Relaxed structures: La2PdAs

Films of La2PdAs were cut with (001) or (110) faces. Each has the bulk's composition, and bare surfaces. Indices refer to the conventional cell of the ordered crystal (Cmcm). The in-plane lattice was held at the bulk's, and all atoms relaxed.

The (001) surface of La2PdAs (Cmcm), 8.7 Å film, relaxed in r2SCAN:
16
Lattice="12.2984 0.0032 0 -0.7173 4.1356 0 0 0 19.5338" pbc="T T F"
As 4.451 0.772 6.478
La 1.47 0.255 6.6
La 7.305 1.267 6.581
Pd 11.002 1.908 6.708
La 3.971 2.819 8.605
As 7.034 3.35 8.575
Pd 0.704 2.252 8.67
La 10.057 3.875 8.674
La 1.524 0.264 10.86
La 7.611 1.32 10.929
Pd 10.877 1.887 10.863
As 4.547 0.789 10.958
Pd 0.58 2.231 12.826
La 10.111 3.884 12.934
La 4.276 2.872 12.953
As 7.131 3.367 13.056

The (001) surface of La2PdAs (Cmcm), 8.7 Å film, relaxed in PBEsol:
16
Lattice="12.1022 0.0007 0 -0.7067 4.0744 0 0 0 19.5338" pbc="T T F"
As 4.365 0.757 6.501
La 1.452 0.252 6.64
La 7.213 1.251 6.628
Pd 10.774 1.869 6.729
La 3.916 2.778 8.632
As 6.907 3.297 8.624
Pd 0.628 2.207 8.693
La 9.864 3.809 8.678
Pd 10.767 1.868 10.841
La 1.532 0.266 10.856
As 4.489 0.779 10.91
La 7.479 1.297 10.902
Pd 0.622 2.206 12.805
La 4.182 2.824 12.906
La 9.944 3.823 12.894
As 7.031 3.318 13.033

The (110) surface of La2PdAs (Cmcm), 8.1 Å film, relaxed in r2SCAN:
16
Lattice="4.4106 0 0 0 12.2984 0 0 0 20.6253" pbc="T T F"
La 1.103 1.422 6.797
As 1.103 4.377 6.973
La 1.103 7.216 7.475
Pd 1.103 11.118 8.304
Pd 3.308 0.665 8.465
La 3.308 4.003 8.98
As 3.308 7.051 9.356
La 3.308 10.051 9.934
La 1.103 0.811 10.692
As 1.103 3.81 11.27
La 1.103 6.858 11.645
Pd 1.103 10.196 12.16
Pd 3.308 12.042 12.321
La 3.308 3.646 13.15
As 3.308 6.484 13.652
La 3.308 9.439 13.828

The (110) surface of La2PdAs (Cmcm), 8.1 Å film, relaxed in PBEsol:
16
Lattice="4.3552 0 0 0 12.1022 0 0 0 20.6253" pbc="T T F"
La 1.089 1.412 6.829
As 1.089 4.326 7.004
La 1.089 7.143 7.534
Pd 1.089 10.911 8.319
Pd 3.266 0.614 8.479
La 3.266 3.936 9
As 3.266 6.93 9.401
La 3.266 9.88 9.972
La 1.089 0.808 10.654
As 1.089 3.759 11.225
La 1.089 6.752 11.625
Pd 1.089 10.074 12.146
Pd 3.266 11.879 12.306
La 3.266 3.545 13.091
As 3.266 6.363 13.621
La 3.266 9.276 13.796
